Relaxed structures from a DFT study of interstitial Cr in WSe2 (P63/mmc)

They can include metastable forms and reference structures, such as a clean host or a free molecule. Learned potentials proposed many of the starting structures, and made any amorphous part.

A periodic cell (CrSe36W18, charge +4), relaxed in r2SCAN+rVV10:
55
Lattice="9.9001 0 0 4.95 8.5737 0 0 0 13.1509" pbc="T T T"
Cr 14.84 8.571 0.002
Se 1.63 0.943 1.639
Se 8.273 0.946 1.636
Se 4.953 0.952 1.624
Se 3.301 3.813 1.623
Se 6.609 3.815 1.608
Se 9.905 3.826 1.638
Se 4.95 6.693 1.635
Se 8.26 6.668 1.64
Se 11.548 6.67 1.646
W 3.304 1.908 3.279
W 6.597 1.911 3.278
W 9.895 1.935 3.313
W 4.952 4.755 3.275
W 8.233 4.755 3.293
W 11.556 4.759 3.298
W 6.615 7.608 3.31
W 9.895 7.632 3.299
W 13.178 7.612 3.317
Se 1.66 0.967 4.946
Se 4.955 0.98 4.944
Se 8.245 0.968 4.95
Se 3.32 3.813 4.941
Se 6.588 3.808 4.942
Se 4.953 6.664 4.949
Se 9.901 3.831 4.961
Se 8.256 6.671 4.96
Se 11.545 6.673 4.962
Se 3.305 1.901 8.183
Se 6.593 1.903 8.183
Se 9.897 1.91 8.195
Se 4.949 4.741 8.182
Se 8.262 4.766 8.203
Se 11.529 4.761 8.204
Se 6.606 7.606 8.194
Se 9.894 7.593 8.2
Se 13.189 7.606 8.2
W 4.955 0.941 9.845
W 1.671 0.961 9.827
W 8.235 0.968 9.833
W 3.294 3.815 9.846
W 4.956 6.638 9.831
W 6.616 3.818 9.851
W 9.898 3.818 9.87
W 8.252 6.663 9.867
W 11.545 6.666 9.865
Se 3.302 1.904 11.498
Se 6.59 1.905 11.504
Se 9.902 1.878 11.509
Se 4.945 4.748 11.506
Se 8.241 4.759 11.536
Se 11.549 4.761 11.521
Se 6.576 7.63 11.508
Se 9.896 7.621 11.521
Se 13.223 7.63 11.503

A periodic cell (CrSe36W18, charge +4, atomic moments summing to 3.5 μB), relaxed in r2SCAN+rVV10:
55
Lattice="9.9001 0 0 4.95 8.5737 0 0 0 13.1509" pbc="T T T"
Se 1.675 0.971 1.737
Se 4.945 0.954 1.71
Se 8.261 0.962 1.723
Se 3.297 3.809 1.706
Se 6.603 3.814 1.694
Se 9.903 3.818 1.714
Se 4.961 6.686 1.721
Se 8.257 6.67 1.715
Se 11.545 6.667 1.715
W 3.312 1.915 3.383
W 6.58 1.911 3.362
W 9.898 1.917 3.389
W 4.944 4.747 3.358
W 8.237 4.758 3.371
W 11.548 4.76 3.377
W 6.608 7.617 3.389
W 9.894 7.622 3.379
W 13.182 7.612 3.383
Se 1.661 0.966 5.026
Se 4.96 0.966 5.028
Se 8.242 0.964 5.014
Se 3.311 3.824 5.026
Se 6.591 3.813 5.016
Se 9.899 3.825 5.025
Se 4.951 6.665 5.013
Se 8.257 6.669 5.027
Se 11.549 6.674 5.027
Se 3.3 1.9 8.116
Se 6.593 1.904 8.117
Se 9.898 1.909 8.131
Se 4.951 4.748 8.118
Se 11.538 4.75 8.118
Se 8.259 4.761 8.129
Se 6.607 7.609 8.131
Se 9.889 7.608 8.116
Se 13.188 7.608 8.118
W 1.667 0.962 9.762
W 4.955 0.951 9.765
W 8.241 0.956 9.755
W 3.302 3.814 9.767
W 6.612 3.816 9.773
W 9.906 3.827 9.786
W 4.951 6.656 9.755
W 8.27 6.663 9.782
W 11.538 6.659 9.762
Se 3.305 1.907 11.43
Se 6.593 1.903 11.43
Se 9.889 1.887 11.424
Se 4.947 4.756 11.43
Se 8.246 4.76 11.45
Se 11.552 4.765 11.438
Se 6.588 7.612 11.421
Se 9.904 7.62 11.435
Se 13.176 7.603 11.408
Cr 0 0 13.149

A periodic cell (CrSe36W18, charge +2, atomic moments summing to 3.5 μB), relaxed in r2SCAN+rVV10:
55
Lattice="9.9001 0 0 4.95 8.5737 0 0 0 13.1509" pbc="T T T"
Se 6.603 3.815 1.647
Se 1.681 0.98 1.694
Se 4.947 0.957 1.662
Se 8.253 0.969 1.679
Se 3.298 3.81 1.659
Se 9.903 3.819 1.662
Se 4.958 6.678 1.679
Se 8.255 6.674 1.662
Se 11.545 6.67 1.662
W 3.316 1.916 3.335
W 6.58 1.914 3.315
W 9.898 1.917 3.336
W 4.946 4.743 3.31
W 8.24 4.76 3.316
W 11.548 4.761 3.323
W 6.609 7.619 3.334
W 9.896 7.622 3.323
W 13.181 7.616 3.33
Se 1.659 0.963 4.989
Se 4.961 0.958 4.991
Se 8.242 0.962 4.979
Se 3.308 3.823 4.99
Se 6.593 3.812 4.98
Se 9.898 3.822 4.985
Se 4.95 6.663 4.974
Se 8.255 6.666 4.986
Se 11.547 6.67 4.987
Se 3.302 1.903 8.157
Se 6.594 1.907 8.158
Se 9.9 1.911 8.17
Se 4.952 4.752 8.159
Se 8.256 4.762 8.164
Se 11.541 4.751 8.154
Se 6.608 7.612 8.165
Se 9.889 7.616 8.153
Se 13.19 7.611 8.156
W 1.668 0.958 9.814
W 4.954 0.951 9.821
W 8.24 0.955 9.81
W 3.302 3.813 9.821
W 6.609 3.814 9.828
W 9.904 3.831 9.834
W 4.952 6.657 9.808
W 8.269 6.66 9.83
W 11.533 6.658 9.809
Se 3.305 1.904 11.482
Se 6.594 1.9 11.482
Se 9.892 1.895 11.466
Se 4.947 4.755 11.482
Se 8.246 4.758 11.497
Se 11.552 4.764 11.485
Se 6.596 7.605 11.466
Se 9.903 7.616 11.483
Se 13.169 7.594 11.45
Cr 14.848 8.573 13.149

A periodic cell (CrSe36W18, atomic moments summing to 1.7 μB), relaxed in r2SCAN+rVV10:
55
Lattice="9.9001 0 0 4.95 8.5737 0 0 0 13.1509" pbc="T T T"
Cr 3.211 1.933 0.528
Se 1.515 0.859 1.672
Se 5.032 0.925 1.658
Se 8.241 0.957 1.701
Se 6.612 3.82 1.684
Se 9.902 3.81 1.678
Se 3.333 3.949 1.661
Se 4.958 6.662 1.7
Se 8.255 6.665 1.681
Se 11.549 6.673 1.694
W 3.297 1.907 3.309
W 8.257 4.761 3.348
W 6.61 1.935 3.367
W 9.871 1.919 3.365
W 4.992 4.772 3.378
W 11.531 4.756 3.355
W 6.606 7.575 3.375
W 9.882 7.604 3.36
W 13.199 7.612 3.353
Se 8.247 0.948 5.024
Se 1.667 0.959 4.99
Se 4.939 0.963 4.991
Se 3.308 3.798 4.993
Se 6.628 3.819 5.037
Se 9.901 3.816 5.025
Se 4.949 6.672 5.037
Se 8.267 6.657 5.03
Se 11.548 6.665 5.011
Se 3.302 1.903 8.149
Se 6.616 1.912 8.131
Se 9.886 1.908 8.133
Se 4.963 4.767 8.131
Se 11.536 4.77 8.133
Se 6.595 7.604 8.13
Se 9.902 7.601 8.133
Se 8.253 4.764 8.167
Se 13.199 7.618 8.159
W 1.615 0.929 9.776
W 4.999 0.929 9.78
W 8.252 0.966 9.812
W 6.596 3.808 9.814
W 9.916 3.803 9.813
W 3.306 3.86 9.779
W 4.963 6.662 9.809
W 8.25 6.688 9.814
W 11.544 6.664 9.809
Se 3.312 1.899 11.344
Se 6.596 1.899 11.475
Se 9.904 1.894 11.476
Se 4.943 4.758 11.476
Se 8.251 4.764 11.472
Se 11.555 4.762 11.475
Se 6.593 7.628 11.476
Se 9.904 7.62 11.477
Se 13.198 7.617 11.47

A periodic cell (CrSe36W18, atomic moments summing to 3.5 μB), relaxed in r2SCAN+rVV10:
55
Lattice="9.9001 0 0 4.95 8.5737 0 0 0 13.1509" pbc="T T T"
Se 1.658 0.973 1.702
Se 4.954 0.966 1.673
Se 8.242 0.977 1.704
Se 3.31 3.807 1.689
Se 6.595 3.815 1.683
Se 9.902 3.824 1.669
Se 4.955 6.639 1.694
Se 8.259 6.671 1.679
Se 11.545 6.674 1.678
W 8.25 4.755 3.343
W 11.543 4.759 3.341
W 6.6 7.611 3.349
W 9.897 7.643 3.341
W 13.192 7.607 3.348
W 3.318 1.901 3.358
W 6.574 1.914 3.357
W 9.896 1.943 3.358
W 4.948 4.752 3.361
Se 1.649 0.957 5.006
Se 4.957 0.959 5.026
Se 8.255 0.957 5.003
Se 3.303 3.81 5.015
Se 6.606 3.817 5.021
Se 9.905 3.831 5.016
Se 4.954 6.671 5.01
Se 8.261 6.672 5.003
Se 11.546 6.674 5.003
Se 3.304 1.901 8.142
Se 6.588 1.901 8.141
Se 9.896 1.902 8.134
Se 4.946 4.742 8.128
Se 8.243 4.757 8.125
Se 11.545 4.763 8.128
Se 6.595 7.616 8.14
Se 9.894 7.615 8.118
Se 13.2 7.617 8.139
W 4.954 0.93 9.803
W 1.657 0.965 9.795
W 8.25 0.966 9.796
W 3.307 3.817 9.803
W 6.599 3.817 9.802
W 9.903 3.821 9.784
W 4.955 6.63 9.786
W 8.275 6.663 9.787
W 11.53 6.671 9.786
Se 6.606 7.599 11.442
Se 13.19 7.601 11.44
Se 3.305 1.901 11.465
Se 6.591 1.903 11.466
Se 9.897 1.933 11.451
Se 4.949 4.75 11.476
Se 8.254 4.76 11.461
Se 11.539 4.766 11.456
Se 9.896 7.608 11.472
Cr 14.842 8.57 13.149

A periodic cell (CrSe36W18, charge -2), relaxed in r2SCAN+rVV10:
55
Lattice="9.9001 0 0 4.95 8.5737 0 0 0 13.1509" pbc="T T T"
Cr 3.276 1.919 0.518
Se 1.601 0.93 1.627
Se 3.322 3.851 1.627
Se 4.978 0.963 1.652
Se 8.258 0.97 1.708
Se 6.596 3.812 1.665
Se 9.919 3.811 1.674
Se 4.965 6.66 1.682
Se 8.261 6.682 1.679
Se 11.549 6.658 1.68
W 4.959 4.755 3.347
W 8.248 4.755 3.328
W 6.596 7.615 3.349
W 13.194 7.596 3.336
W 3.29 1.871 3.394
W 6.595 1.939 3.353
W 9.895 1.937 3.374
W 11.533 4.762 3.369
W 9.904 7.609 3.355
Se 1.632 0.947 5.02
Se 4.965 0.946 5.01
Se 8.243 0.94 5.001
Se 3.301 3.801 5.005
Se 6.613 3.826 5.018
Se 9.887 3.827 5.022
Se 4.946 6.667 5.007
Se 8.252 6.663 4.998
Se 11.559 6.672 5.017
Se 6.616 1.919 8.129
Se 9.884 1.91 8.13
Se 4.966 4.763 8.138
Se 11.533 4.768 8.138
Se 6.59 7.602 8.128
Se 9.902 7.596 8.129
Se 3.301 1.903 8.152
Se 8.256 4.768 8.18
Se 13.199 7.621 8.168
W 1.615 0.929 9.776
W 4.994 0.923 9.772
W 8.251 0.978 9.815
W 6.593 3.803 9.82
W 9.923 3.791 9.82
W 3.3 3.852 9.786
W 4.968 6.658 9.815
W 8.246 6.708 9.82
W 11.536 6.661 9.809
Se 3.31 1.887 11.424
Se 6.58 1.898 11.484
Se 9.914 1.888 11.487
Se 4.938 4.751 11.485
Se 8.253 4.77 11.473
Se 11.561 4.758 11.484
Se 6.588 7.643 11.489
Se 9.904 7.635 11.484
Se 13.196 7.62 11.469

A periodic cell (CrSe36W18, charge -2, atomic moments summing to 3.5 μB), relaxed in r2SCAN+rVV10:
55
Lattice="9.9001 0 0 4.95 8.5737 0 0 0 13.1509" pbc="T T T"
Cr 14.845 8.571 -0.001
Se 1.662 0.961 1.694
Se 4.947 0.978 1.693
Se 8.236 0.971 1.7
Se 3.318 3.814 1.664
Se 6.587 3.812 1.695
Se 9.902 3.825 1.674
Se 4.953 6.658 1.694
Se 8.259 6.665 1.676
Se 11.54 6.66 1.693
W 3.313 1.949 3.375
W 6.588 1.911 3.376
W 9.892 1.929 3.358
W 4.929 4.745 3.381
W 11.579 4.728 3.351
W 8.243 4.765 3.351
W 6.622 7.603 3.358
W 9.879 7.636 3.352
W 13.186 7.619 3.357
Se 1.651 0.958 5.013
Se 4.95 0.968 5.031
Se 8.261 0.957 5.023
Se 6.603 3.815 5.034
Se 9.903 3.826 5.017
Se 4.957 6.682 5.018
Se 8.26 6.663 5.027
Se 11.541 6.661 5.007
Se 3.313 3.817 5.064
Se 3.309 1.913 8.138
Se 6.588 1.91 8.115
Se 9.893 1.891 8.125
Se 4.947 4.747 8.126
Se 8.247 4.759 8.112
Se 11.536 4.756 8.081
Se 6.588 7.617 8.119
Se 9.9 7.606 8.112
Se 13.199 7.616 8.134
W 4.973 0.937 9.792
W 1.662 0.952 9.787
W 8.227 0.975 9.786
W 3.271 3.849 9.793
W 6.604 3.806 9.793
W 9.922 3.825 9.764
W 4.961 6.642 9.787
W 11.535 6.623 9.769
W 8.261 6.668 9.769
Se 3.309 1.914 11.45
Se 8.263 4.763 11.447
Se 6.613 7.604 11.445
Se 13.188 7.613 11.448
Se 6.59 1.909 11.47
Se 9.898 1.913 11.451
Se 4.948 4.748 11.472
Se 11.532 4.76 11.481
Se 9.903 7.596 11.452

A periodic cell (CrSe36W18, charge -4), relaxed in r2SCAN+rVV10:
55
Lattice="9.9001 0 0 4.95 8.5737 0 0 0 13.1509" pbc="T T T"
Cr 3.285 1.902 0.557
Se 1.55 0.902 1.553
Se 5.031 0.929 1.576
Se 3.318 3.888 1.582
Se 8.245 0.987 1.713
Se 6.61 3.818 1.653
Se 9.911 3.808 1.663
Se 4.971 6.655 1.708
Se 8.255 6.68 1.669
Se 11.54 6.66 1.708
W 3.295 1.9 3.309
W 8.252 4.763 3.34
W 13.193 7.614 3.339
W 9.898 1.947 3.375
W 6.582 1.964 3.368
W 4.989 4.726 3.365
W 11.522 4.738 3.37
W 6.63 7.597 3.375
W 9.869 7.599 3.373
Se 8.238 0.948 5.005
Se 1.672 0.966 4.994
Se 4.924 0.963 4.992
Se 3.301 3.783 4.995
Se 6.625 3.827 5.042
Se 9.885 3.819 5.032
Se 4.941 6.666 5.007
Se 8.25 6.654 5.029
Se 11.56 6.671 5.01
Se 6.611 1.917 8.13
Se 9.883 1.9 8.124
Se 4.971 4.762 8.138
Se 11.532 4.769 8.133
Se 6.583 7.609 8.119
Se 9.906 7.6 8.126
Se 3.3 1.904 8.161
Se 8.263 4.768 8.19
Se 13.196 7.62 8.169
W 1.611 0.927 9.78
W 4.988 0.918 9.779
W 8.247 0.978 9.817
W 6.595 3.798 9.821
W 9.94 3.773 9.822
W 3.293 3.857 9.784
W 4.973 6.662 9.816
W 8.241 6.727 9.816
W 11.53 6.658 9.811
Se 3.297 1.903 11.48
Se 6.574 1.898 11.492
Se 9.92 1.88 11.503
Se 4.939 4.749 11.485
Se 8.263 4.774 11.465
Se 11.566 4.753 11.495
Se 6.591 7.649 11.5
Se 9.901 7.637 11.493
Se 13.196 7.62 11.474

A periodic cell (CrSe36W18, charge -4, atomic moments summing to 3.5 μB), relaxed in r2SCAN+rVV10:
55
Lattice="9.9001 0 0 4.95 8.5737 0 0 0 13.1509" pbc="T T T"
Cr 9.9 0.003 0.003
Se 8.225 0.996 1.628
Se 3.312 3.811 1.616
Se 8.261 6.68 1.623
Se 1.688 0.951 1.685
Se 4.944 0.973 1.681
Se 6.603 3.793 1.689
Se 9.892 3.814 1.688
Se 4.932 6.649 1.704
Se 11.56 6.654 1.692
W 11.613 4.699 3.344
W 8.229 4.832 3.339
W 6.657 7.587 3.35
W 9.86 7.619 3.339
W 13.177 7.734 3.349
W 6.63 1.878 3.374
W 9.861 1.872 3.352
W 3.31 1.997 3.363
W 4.908 4.692 3.366
Se 1.667 0.948 5.002
Se 4.935 0.964 5.02
Se 6.616 3.806 5.018
Se 9.884 3.818 4.988
Se 4.929 6.673 4.985
Se 11.558 6.662 4.982
Se 8.254 0.975 5.086
Se 3.303 3.817 5.088
Se 8.261 6.681 5.054
Se 6.59 1.896 8.104
Se 4.963 4.754 8.147
Se 8.237 4.768 8.125
Se 11.545 4.763 8.068
Se 6.592 7.596 8.061
Se 9.909 7.607 8.116
Se 13.188 7.623 8.139
Se 3.295 1.911 8.163
Se 9.921 1.899 8.159
W 1.672 0.84 9.795
W 4.984 0.939 9.804
W 8.204 0.975 9.795
W 6.616 3.764 9.806
W 3.248 3.878 9.8
W 9.934 3.878 9.778
W 11.536 6.597 9.781
W 4.985 6.687 9.791
W 8.22 6.693 9.771
Se 3.293 1.919 11.45
Se 9.919 1.922 11.438
Se 6.589 1.897 11.507
Se 4.955 4.759 11.464
Se 8.249 4.782 11.458
Se 11.535 4.769 11.516
Se 6.617 7.577 11.515
Se 9.901 7.6 11.47
Se 13.169 7.619 11.465

A periodic cell (CrSe36W18, charge -3, atomic moments summing to 0.9 μB), relaxed in r2SCAN+rVV10:
55
Lattice="9.9001 0 0 4.95 8.5737 0 0 0 13.1509" pbc="T T T"
Cr 3.276 1.893 0.523
Se 1.492 0.864 1.645
Se 5.084 0.885 1.644
Se 9.89 3.816 1.644
Se 3.312 3.959 1.641
Se 8.239 0.963 1.71
Se 6.612 3.827 1.658
Se 4.96 6.657 1.679
Se 8.257 6.658 1.667
Se 11.553 6.667 1.685
W 3.322 1.909 3.302
W 8.261 4.756 3.346
W 13.212 7.594 3.348
W 6.597 1.966 3.369
W 9.865 1.966 3.365
W 4.996 4.772 3.366
W 11.497 4.756 3.355
W 6.61 7.56 3.365
W 9.888 7.584 3.361
Se 1.671 0.969 4.968
Se 4.938 0.955 4.994
Se 8.243 0.953 5.015
Se 3.297 3.799 4.983
Se 9.887 3.821 5.049
Se 4.952 6.668 5.037
Se 8.256 6.655 5.033
Se 11.55 6.665 5.015
Se 6.619 3.833 5.051
Se 6.618 1.911 8.134
Se 9.892 1.906 8.132
Se 4.964 4.769 8.14
Se 11.524 4.779 8.116
Se 6.594 7.595 8.114
Se 9.907 7.592 8.125
Se 3.306 1.908 8.166
Se 8.255 4.768 8.172
Se 13.195 7.621 8.16
W 1.606 0.896 9.78
W 5.014 0.898 9.783
W 8.258 0.963 9.819
W 6.603 3.809 9.818
W 9.925 3.811 9.82
W 3.269 3.9 9.783
W 4.963 6.673 9.817
W 8.242 6.698 9.819
W 11.539 6.653 9.817
Se 3.305 1.909 11.337
Se 6.595 1.901 11.487
Se 9.914 1.894 11.489
Se 4.94 4.759 11.482
Se 8.251 4.77 11.482
Se 11.545 4.769 11.508
Se 6.592 7.624 11.508
Se 9.905 7.618 11.501
Se 13.196 7.621 11.49

A periodic cell (CrSe36W18, charge -3, atomic moments summing to 2.5 μB), relaxed in r2SCAN+rVV10:
55
Lattice="9.9001 0 0 4.95 8.5737 0 0 0 13.1509" pbc="T T T"
Cr 3.264 1.902 0.534
Se 1.486 0.858 1.613
Se 5.077 0.896 1.628
Se 3.32 3.961 1.629
Se 8.245 0.959 1.71
Se 6.609 3.821 1.668
Se 9.896 3.815 1.659
Se 4.961 6.66 1.694
Se 8.254 6.661 1.672
Se 11.544 6.669 1.681
W 3.303 1.898 3.296
W 8.251 4.754 3.348
W 13.193 7.595 3.348
W 9.882 1.944 3.367
W 6.606 1.955 3.369
W 4.996 4.765 3.371
W 11.515 4.772 3.354
W 6.613 7.588 3.367
W 9.89 7.592 3.362
Se 8.252 0.948 5.019
Se 1.672 0.97 4.987
Se 4.933 0.962 4.989
Se 3.297 3.79 4.984
Se 6.62 3.825 5.048
Se 9.897 3.821 5.033
Se 4.958 6.673 5.029
Se 8.254 6.656 5.032
Se 11.543 6.664 5.022
Se 6.606 1.915 8.128
Se 9.892 1.9 8.121
Se 4.974 4.764 8.123
Se 11.511 4.772 8.107
Se 6.586 7.607 8.122
Se 9.908 7.582 8.112
Se 3.315 1.919 8.183
Se 8.256 4.768 8.177
Se 13.198 7.622 8.172
W 1.601 0.919 9.782
W 5.026 0.874 9.789
W 8.251 0.997 9.816
W 6.586 3.8 9.817
W 9.934 3.783 9.819
W 3.278 3.931 9.791
W 4.977 6.64 9.815
W 11.517 6.631 9.813
W 8.25 6.716 9.817
Se 3.314 1.917 11.343
Se 6.587 1.909 11.492
Se 9.916 1.888 11.498
Se 4.955 4.758 11.501
Se 8.254 4.769 11.471
Se 11.533 4.767 11.517
Se 6.587 7.634 11.496
Se 9.907 7.603 11.511
Se 13.2 7.624 11.471

A periodic cell (CrSe36W18, charge -1, atomic moments summing to 2.5 μB), relaxed in r2SCAN+rVV10:
55
Lattice="9.9001 0 0 4.95 8.5737 0 0 0 13.1509" pbc="T T T"
Cr 3.233 1.909 0.525
Se 1.486 0.852 1.657
Se 5.07 0.909 1.661
Se 8.244 0.96 1.712
Se 6.619 3.822 1.685
Se 9.898 3.812 1.681
Se 3.329 3.964 1.657
Se 4.955 6.658 1.707
Se 8.253 6.663 1.683
Se 11.544 6.667 1.709
W 3.305 1.899 3.298
W 6.615 1.948 3.38
W 9.867 1.933 3.379
W 5 4.766 3.383
W 8.257 4.764 3.359
W 11.522 4.751 3.368
W 6.606 7.576 3.376
W 9.876 7.607 3.369
W 13.198 7.61 3.361
Se 8.246 0.948 5.035
Se 1.676 0.966 4.99
Se 4.935 0.97 5
Se 3.308 3.785 4.992
Se 9.897 3.819 5.041
Se 4.95 6.67 5.041
Se 8.26 6.662 5.04
Se 11.543 6.664 5.017
Se 6.628 3.825 5.052
Se 3.299 1.903 8.137
Se 6.615 1.914 8.121
Se 9.883 1.907 8.122
Se 4.964 4.766 8.123
Se 11.537 4.77 8.128
Se 6.591 7.601 8.117
Se 9.903 7.603 8.125
Se 8.257 4.767 8.166
Se 13.199 7.618 8.158
W 1.608 0.922 9.765
W 4.998 0.931 9.771
W 8.249 0.97 9.806
W 6.595 3.806 9.809
W 9.921 3.796 9.808
W 3.309 3.859 9.774
W 4.966 6.659 9.806
W 8.247 6.699 9.807
W 11.541 6.664 9.805
Se 3.306 1.897 11.335
Se 6.589 1.902 11.475
Se 9.909 1.892 11.476
Se 4.945 4.755 11.476
Se 8.255 4.768 11.465
Se 11.558 4.761 11.472
Se 6.595 7.634 11.478
Se 9.904 7.626 11.473
Se 13.197 7.618 11.465

A periodic cell (CrSe36W18, charge +1, atomic moments summing to 4.3 μB), relaxed in r2SCAN+rVV10:
55
Lattice="9.9001 0 0 4.95 8.5737 0 0 0 13.1509" pbc="T T T"
Cr 0 0 -0.001
Se 1.673 0.971 1.705
Se 4.954 0.965 1.69
Se 8.23 0.975 1.705
Se 3.307 3.816 1.689
Se 6.601 3.817 1.687
Se 9.903 3.821 1.684
Se 4.954 6.644 1.706
Se 8.255 6.674 1.684
Se 11.551 6.674 1.684
W 8.244 4.763 3.346
W 11.549 4.762 3.345
W 9.896 7.624 3.345
W 3.311 1.915 3.359
W 6.58 1.917 3.36
W 9.896 1.915 3.354
W 4.947 4.742 3.362
W 6.604 7.616 3.354
W 13.188 7.616 3.353
Se 1.655 0.96 5.006
Se 4.952 0.957 5.018
Se 8.249 0.96 5.007
Se 3.3 3.817 5.019
Se 6.609 3.819 5.021
Se 9.903 3.82 5.006
Se 4.952 6.67 5.008
Se 8.257 6.673 5.007
Se 11.55 6.673 5.006
Se 3.3 1.901 8.138
Se 6.593 1.901 8.137
Se 9.897 1.904 8.137
Se 4.946 4.753 8.137
Se 8.241 4.755 8.123
Se 11.55 4.757 8.125
Se 6.6 7.614 8.137
Se 9.897 7.616 8.127
Se 13.194 7.614 8.138
W 4.953 0.949 9.799
W 1.661 0.958 9.791
W 8.245 0.958 9.79
W 3.3 3.811 9.799
W 6.605 3.811 9.798
W 9.902 3.831 9.783
W 4.954 6.658 9.79
W 8.269 6.657 9.784
W 11.539 6.659 9.786
Se 9.895 1.929 11.438
Se 6.619 7.599 11.439
Se 13.177 7.603 11.439
Se 3.299 1.899 11.46
Se 6.594 1.899 11.46
Se 4.947 4.753 11.46
Se 8.248 4.757 11.458
Se 11.543 4.757 11.455
Se 9.896 7.609 11.455

A periodic cell (CrSe36W18, charge +3, atomic moments summing to 0.8 μB), relaxed in r2SCAN+rVV10:
55
Lattice="9.9001 0 0 4.95 8.5737 0 0 0 13.1509" pbc="T T T"
Se 4.948 0.957 1.648
Se 3.3 3.811 1.649
Se 6.604 3.816 1.642
Se 1.649 0.961 1.677
Se 8.263 0.958 1.667
Se 9.902 3.821 1.659
Se 4.955 6.678 1.669
Se 8.255 6.672 1.659
Se 11.547 6.67 1.658
W 3.315 1.915 3.322
W 6.585 1.913 3.308
W 9.898 1.924 3.338
W 4.948 4.747 3.309
W 8.241 4.761 3.317
W 11.551 4.761 3.319
W 6.608 7.616 3.336
W 9.897 7.629 3.319
W 13.183 7.612 3.334
Se 1.663 0.966 4.978
Se 4.958 0.967 4.977
Se 8.242 0.963 4.972
Se 3.309 3.817 4.977
Se 6.592 3.809 4.971
Se 9.902 3.829 4.983
Se 4.951 6.662 4.974
Se 8.259 6.672 4.981
Se 11.547 6.672 4.981
Se 3.303 1.901 8.163
Se 6.591 1.902 8.163
Se 9.899 1.911 8.17
Se 4.948 4.745 8.161
Se 8.257 4.765 8.173
Se 11.54 4.757 8.168
Se 6.607 7.61 8.172
Se 9.892 7.607 8.167
Se 13.187 7.608 8.167
W 4.952 0.945 9.825
W 1.667 0.962 9.811
W 8.242 0.958 9.808
W 3.298 3.813 9.825
W 6.608 3.813 9.827
W 9.902 3.827 9.835
W 4.952 6.65 9.807
W 8.264 6.661 9.836
W 11.534 6.659 9.823
Se 3.303 1.903 11.486
Se 6.594 1.902 11.485
Se 9.895 1.896 11.475
Se 4.948 4.752 11.485
Se 8.245 4.758 11.502
Se 11.55 4.763 11.495
Se 6.587 7.616 11.478
Se 9.901 7.617 11.496
Se 13.201 7.613 11.467
Cr 9.897 -0.001 13.148

A periodic cell (CrSe36W18, charge +3, atomic moments summing to 4.5 μB), relaxed in r2SCAN+rVV10:
55
Lattice="9.9001 0 0 4.95 8.5737 0 0 0 13.1509" pbc="T T T"
Se 1.675 0.973 1.703
Se 4.948 0.957 1.674
Se 8.25 0.965 1.687
Se 3.3 3.811 1.671
Se 6.605 3.815 1.659
Se 9.903 3.821 1.675
Se 4.955 6.682 1.69
Se 8.258 6.672 1.678
Se 11.544 6.67 1.679
W 3.314 1.915 3.344
W 6.58 1.914 3.328
W 9.895 1.918 3.348
W 4.948 4.744 3.323
W 8.24 4.759 3.332
W 11.549 4.76 3.337
W 6.608 7.615 3.349
W 9.896 7.623 3.341
W 13.181 7.615 3.346
Se 1.659 0.964 4.993
Se 4.96 0.964 5
Se 8.243 0.963 4.987
Se 3.311 3.822 4.996
Se 6.593 3.813 4.99
Se 9.9 3.821 4.994
Se 4.95 6.663 4.985
Se 8.256 6.668 4.997
Se 11.548 6.67 4.998
Se 3.301 1.903 8.146
Se 6.593 1.906 8.147
Se 4.949 4.752 8.15
Se 11.538 4.752 8.148
Se 9.89 7.61 8.144
Se 9.899 1.911 8.159
Se 8.256 4.761 8.154
Se 6.606 7.61 8.157
Se 13.19 7.61 8.151
W 1.669 0.959 9.798
W 4.954 0.95 9.804
W 8.242 0.958 9.795
W 3.3 3.814 9.807
W 6.61 3.815 9.812
W 9.902 3.829 9.822
W 4.954 6.655 9.796
W 8.269 6.66 9.816
W 11.535 6.659 9.8
Se 13.175 7.601 11.442
Se 3.305 1.904 11.466
Se 6.592 1.902 11.467
Se 9.895 1.891 11.454
Se 4.946 4.753 11.469
Se 8.244 4.759 11.485
Se 11.55 4.763 11.474
Se 6.599 7.609 11.457
Se 9.901 7.617 11.47
Cr -0.001 0 13.149

A periodic cell (CrSe36W18, charge +1, atomic moments summing to 4.1 μB), relaxed in r2SCAN+rVV10:
55
Lattice="9.9001 0 0 4.95 8.5737 0 0 0 13.1509" pbc="T T T"
Se 1.668 0.954 1.716
Se 8.255 0.957 1.716
Se 3.309 3.799 1.714
Se 6.615 3.797 1.716
Se 9.913 3.808 1.713
Se 4.959 6.662 1.714
Se 8.268 6.666 1.715
Se 11.555 6.664 1.713
Se 4.964 0.947 1.913
W 3.259 1.926 3.426
W 6.654 1.925 3.426
W 9.908 1.889 3.373
W 4.957 4.74 3.375
W 8.249 4.759 3.373
W 11.567 4.761 3.375
W 6.613 7.616 3.373
W 9.908 7.554 3.423
W 13.196 7.619 3.374
Se 9.913 3.807 5.024
Se 4.959 6.662 5.019
Se 1.639 0.938 5.056
Se 4.961 0.946 5.054
Se 8.284 0.941 5.056
Se 3.308 3.828 5.059
Se 6.617 3.828 5.059
Se 8.241 6.651 5.056
Se 11.581 6.65 5.058
Se 3.297 1.932 8.126
Se 6.574 1.93 8.126
Se 9.887 1.942 8.09
Se 4.936 4.803 8.089
Se 8.24 4.794 8.093
Se 11.533 4.794 8.091
Se 6.571 7.642 8.088
Se 13.194 7.646 8.09
Se 9.886 7.666 8.128
W 1.617 0.966 9.748
W 4.94 0.99 9.801
W 8.264 0.968 9.75
W 9.892 3.848 9.765
W 3.292 3.876 9.753
W 6.585 3.876 9.752
W 4.936 6.7 9.77
W 8.211 6.696 9.751
W 11.566 6.692 9.754
Se 9.887 1.931 11.423
Se 3.171 1.998 11.41
Se 6.697 1.998 11.413
Se 4.934 4.799 11.437
Se 8.233 4.797 11.425
Se 11.537 4.796 11.43
Se 9.883 7.526 11.413
Se 6.577 7.647 11.432
Se 13.19 7.648 11.436
Cr 4.927 0.987 12.717
